Relaxed structures: NiCuAl

Biaxial strain was applied to NiCuAl in the (010) plane. Positive strain is tensile. Indices refer to the conventional cell of the ordered crystal (Cmcm). The atoms and the rest of the lattice relaxed, so that the only stress is the imposed one.

NiCuAl (Cmcm), relaxed in vdW-DF3-opt1 (Quantum ESPRESSO):
{"group": "Cmcm", "cell": {"a": 3.159, "b": 11.673, "c": 3.793}, "sites": [["Al", "4c", 0, 0.4125, 0.75], ["Cu", "4c", 0, 0.2522, 0.25], ["Ni", "4c", 0, 0.0772, 0.75]]}

NiCuAl (Cmcm), relaxed in LDA (GPAW):
{"group": "Cmcm", "cell": {"a": 3.113, "b": 11.573, "c": 3.76}, "sites": [["Al", "4c", 0, 0.4125, 0.75], ["Cu", "4c", 0, 0.2526, 0.25], ["Ni", "4c", 0, 0.0773, 0.75]]}

NiCuAl (Cmcm), relaxed in HSE06 (our DFT code):
{"group": "Cmcm", "cell": {"a": 3.078, "b": 11.925, "c": 3.872}, "sites": [["Al", "4c", 0, 0.4147, 0.75], ["Cu", "4c", 0, 0.2523, 0.25], ["Ni", "4c", 0, 0.0759, 0.75]]}

NiCuAl (Cmcm), -2.4% biaxial strain in the (010) plane, relaxed in r2SCAN (our DFT code):
{"group": "Cmcm", "cell": {"a": 2.993, "b": 12.056, "c": 3.767}, "sites": [["Al", "4c", 0, 0.4127, 0.75], ["Cu", "4c", 0, 0.2538, 0.25], ["Ni", "4c", 0, 0.0763, 0.75]]}

NiCuAl (Cmcm), -2.4% biaxial strain in the (010) plane, relaxed in PBEsol (our DFT code):
{"group": "Cmcm", "cell": {"a": 3.058, "b": 11.935, "c": 3.714}, "sites": [["Al", "4c", 0, 0.4121, 0.75], ["Cu", "4c", 0, 0.2533, 0.25], ["Ni", "4c", 0, 0.0767, 0.75]]}

NiCuAl (Cmcm), -2.4% biaxial strain in the (010) plane, relaxed in vdW-DF3-opt1 (Quantum ESPRESSO):
{"group": "Cmcm", "cell": {"a": 3.083, "b": 11.918, "c": 3.702}, "sites": [["Al", "4c", 0, 0.4119, 0.75], ["Cu", "4c", 0, 0.253, 0.25], ["Ni", "4c", 0, 0.0766, 0.75]]}

NiCuAl (Cmcm), -2.4% biaxial strain in the (010) plane, relaxed in HSE06 (our DFT code):
{"group": "Cmcm", "cell": {"a": 3.005, "b": 12.153, "c": 3.779}, "sites": [["Al", "4c", 0, 0.4141, 0.75], ["Cu", "4c", 0, 0.2531, 0.25], ["Ni", "4c", 0, 0.0755, 0.75]]}

NiCuAl (Cmcm), -1.2% biaxial strain in the (010) plane, relaxed in r2SCAN (our DFT code):
{"group": "Cmcm", "cell": {"a": 3.029, "b": 11.948, "c": 3.814}, "sites": [["Al", "4c", 0, 0.4131, 0.75], ["Cu", "4c", 0, 0.2532, 0.25], ["Ni", "4c", 0, 0.0767, 0.75]]}

NiCuAl (Cmcm), -1.2% biaxial strain in the (010) plane, relaxed in PBEsol (our DFT code):
{"group": "Cmcm", "cell": {"a": 3.096, "b": 11.817, "c": 3.76}, "sites": [["Al", "4c", 0, 0.4124, 0.75], ["Cu", "4c", 0, 0.2528, 0.25], ["Ni", "4c", 0, 0.0771, 0.75]]}

NiCuAl (Cmcm), -1.2% biaxial strain in the (010) plane, relaxed in vdW-DF3-opt1 (Quantum ESPRESSO):
{"group": "Cmcm", "cell": {"a": 3.121, "b": 11.797, "c": 3.747}, "sites": [["Al", "4c", 0, 0.4123, 0.75], ["Cu", "4c", 0, 0.2525, 0.25], ["Ni", "4c", 0, 0.0769, 0.75]]}

NiCuAl (Cmcm), -1.2% biaxial strain in the (010) plane, relaxed in HSE06 (our DFT code):
{"group": "Cmcm", "cell": {"a": 3.042, "b": 12.039, "c": 3.826}, "sites": [["Al", "4c", 0, 0.4144, 0.75], ["Cu", "4c", 0, 0.2526, 0.25], ["Ni", "4c", 0, 0.0757, 0.75]]}

NiCuAl (Cmcm), +1.2% biaxial strain in the (010) plane, relaxed in r2SCAN (our DFT code):
{"group": "Cmcm", "cell": {"a": 3.103, "b": 11.722, "c": 3.906}, "sites": [["Al", "4c", 0, 0.4137, 0.75], ["Cu", "4c", 0, 0.2525, 0.25], ["Ni", "4c", 0, 0.0774, 0.75]]}

NiCuAl (Cmcm), +1.2% biaxial strain in the (010) plane, relaxed in PBEsol (our DFT code):
{"group": "Cmcm", "cell": {"a": 3.171, "b": 11.578, "c": 3.851}, "sites": [["Al", "4c", 0, 0.4129, 0.75], ["Cu", "4c", 0, 0.2523, 0.25], ["Ni", "4c", 0, 0.0776, 0.75]]}

NiCuAl (Cmcm), +1.2% biaxial strain in the (010) plane, relaxed in vdW-DF3-opt1 (Quantum ESPRESSO):
{"group": "Cmcm", "cell": {"a": 3.196, "b": 11.546, "c": 3.838}, "sites": [["Al", "4c", 0, 0.4127, 0.75], ["Cu", "4c", 0, 0.252, 0.25], ["Ni", "4c", 0, 0.0774, 0.75]]}

NiCuAl (Cmcm), +1.2% biaxial strain in the (010) plane, relaxed in HSE06 (our DFT code):
{"group": "Cmcm", "cell": {"a": 3.116, "b": 11.812, "c": 3.919}, "sites": [["Al", "4c", 0, 0.4149, 0.75], ["Cu", "4c", 0, 0.252, 0.25], ["Ni", "4c", 0, 0.076, 0.75]]}

NiCuAl (Cmcm), +2.4% biaxial strain in the (010) plane, relaxed in r2SCAN (our DFT code):
{"group": "Cmcm", "cell": {"a": 3.14, "b": 11.607, "c": 3.953}, "sites": [["Al", "4c", 0, 0.4139, 0.75], ["Cu", "4c", 0, 0.2523, 0.25], ["Ni", "4c", 0, 0.0776, 0.75]]}

NiCuAl (Cmcm), +2.4% biaxial strain in the (010) plane, relaxed in PBEsol (our DFT code):
{"group": "Cmcm", "cell": {"a": 3.209, "b": 11.452, "c": 3.897}, "sites": [["Al", "4c", 0, 0.413, 0.75], ["Cu", "4c", 0, 0.2521, 0.25], ["Ni", "4c", 0, 0.0778, 0.75]]}

NiCuAl (Cmcm), +2.4% biaxial strain in the (010) plane, relaxed in vdW-DF3-opt1 (Quantum ESPRESSO):
{"group": "Cmcm", "cell": {"a": 3.234, "b": 11.415, "c": 3.884}, "sites": [["Al", "4c", 0, 0.4128, 0.75], ["Cu", "4c", 0, 0.2519, 0.25], ["Ni", "4c", 0, 0.0776, 0.75]]}

NiCuAl (Cmcm), +2.4% biaxial strain in the (010) plane, relaxed in LDA (GPAW):
{"group": "Cmcm", "cell": {"a": 3.188, "b": 11.318, "c": 3.85}, "sites": [["Al", "4c", 0, 0.4128, 0.75], ["Cu", "4c", 0, 0.2522, 0.25], ["Ni", "4c", 0, 0.0778, 0.75]]}

NiCuAl (Cmcm), +2.4% biaxial strain in the (010) plane, relaxed in HSE06 (our DFT code):
{"group": "Cmcm", "cell": {"a": 3.153, "b": 11.707, "c": 3.965}, "sites": [["Al", "4c", 0, 0.4151, 0.75], ["Cu", "4c", 0, 0.2517, 0.25], ["Ni", "4c", 0, 0.076, 0.75]]}

NiCuAl (Cmcm), +2.4% biaxial strain in the (010) plane, other dimensions held, relaxed in r2SCAN (our DFT code):
{"group": "Cmcm", "cell": {"a": 3.14, "b": 11.838, "c": 3.953}, "sites": [["Al", "4c", 0, 0.4138, 0.75], ["Cu", "4c", 0, 0.2529, 0.25], ["Ni", "4c", 0, 0.0769, 0.75]]}

NiCuAl (Cmcm), +2.4% biaxial strain in the (010) plane, other dimensions held, relaxed in PBEsol (our DFT code):
{"group": "Cmcm", "cell": {"a": 3.209, "b": 11.7, "c": 3.897}, "sites": [["Al", "4c", 0, 0.4128, 0.75], ["Cu", "4c", 0, 0.2527, 0.25], ["Ni", "4c", 0, 0.0772, 0.75]]}

NiCuAl (Cmcm), +2.4% biaxial strain in the (010) plane, other dimensions held, relaxed in vdW-DF3-opt1 (Quantum ESPRESSO):
{"group": "Cmcm", "cell": {"a": 3.234, "b": 11.674, "c": 3.884}, "sites": [["Al", "4c", 0, 0.4126, 0.75], ["Cu", "4c", 0, 0.2524, 0.25], ["Ni", "4c", 0, 0.0769, 0.75]]}

NiCuAl (Cmcm), +2.4% biaxial strain in the (010) plane, other dimensions held, relaxed in HSE06 (our DFT code):
{"group": "Cmcm", "cell": {"a": 3.153, "b": 11.925, "c": 3.965}, "sites": [["Al", "4c", 0, 0.4152, 0.75], ["Cu", "4c", 0, 0.2523, 0.25], ["Ni", "4c", 0, 0.0755, 0.75]]}
